Relaxed structures: GaN

Superlattices of GaN and AlN were built with (0001) interfaces. Each has n planes of Ga and then n of Al, and n was varied. Each stands free: its atoms and lattice relaxed, so the two kinds of layer share one in-plane lattice. The two pure crystals are given unstrained, in the same structure.

AlGaN2 (P3m1), 1 + 1 superlattice, relaxed in PBE (VASP):
{"group": "P3m1", "cell": {"a": 3.172, "c": 5.143}, "sites": [["Al", "1a", 0, 0, 0.4973], ["Ga", "1c", "2/3", "1/3", 0.9993], ["N", "1a", 0, 0, 0.8683], ["N", "1c", "2/3", "1/3", 0.3851]]}

AlGaN2 (P3m1), 2 + 2 superlattice, relaxed in PBE (VASP):
{"group": "P3m1", "cell": {"a": 3.173, "c": 10.276}, "sites": [["Al", "1a", 0, 0, 0.2524], ["Al", "1c", "2/3", "1/3", 0.4952], ["Ga", "1a", 0, 0, 0.7459], ["Ga", "1c", "2/3", "1/3", 0.0028], ["N", "1a", 0, 0, 0.4381], ["N", "1a", 0, 0, 0.9385], ["N", "1c", "2/3", "1/3", 0.1961], ["N", "1c", "2/3", "1/3", 0.6809]]}

AlGaN2 (P3m1), 3 + 3 superlattice, relaxed in PBE (VASP):
{"group": "P3m1", "cell": {"a": 3.173, "c": 15.406}, "sites": [["Al", "1a", 0, 0, 0.1706], ["Al", "1a", 0, 0, 0.4944], ["Al", "1c", "2/3", "1/3", 0.3326], ["Ga", "1a", 0, 0, 0.8328], ["Ga", "1c", "2/3", "1/3", 0.0042], ["Ga", "1c", "2/3", "1/3", 0.6616], ["N", "1a", 0, 0, 0.2945], ["N", "1a", 0, 0, 0.6183], ["N", "1a", 0, 0, 0.9613], ["N", "1c", "2/3", "1/3", 0.1331], ["N", "1c", "2/3", "1/3", 0.4564], ["N", "1c", "2/3", "1/3", 0.7902]]}

AlGaN2 (P3m1), 4 + 4 superlattice, relaxed in PBE (VASP):
{"group": "P3m1", "cell": {"a": 3.173, "c": 20.538}, "sites": [["Al", "1a", 0, 0, 0.1297], ["Al", "1a", 0, 0, 0.3727], ["Al", "1c", "2/3", "1/3", 0.2512], ["Al", "1c", "2/3", "1/3", 0.4941], ["Ga", "1a", 0, 0, 0.6195], ["Ga", "1a", 0, 0, 0.8763], ["Ga", "1c", "2/3", "1/3", 0.0048], ["Ga", "1c", "2/3", "1/3", 0.7478], ["N", "1a", 0, 0, 0.2226], ["N", "1a", 0, 0, 0.4656], ["N", "1a", 0, 0, 0.7159], ["N", "1a", 0, 0, 0.9727], ["N", "1c", "2/3", "1/3", 0.1016], ["N", "1c", "2/3", "1/3", 0.3441], ["N", "1c", "2/3", "1/3", 0.587], ["N", "1c", "2/3", "1/3", 0.8443]]}
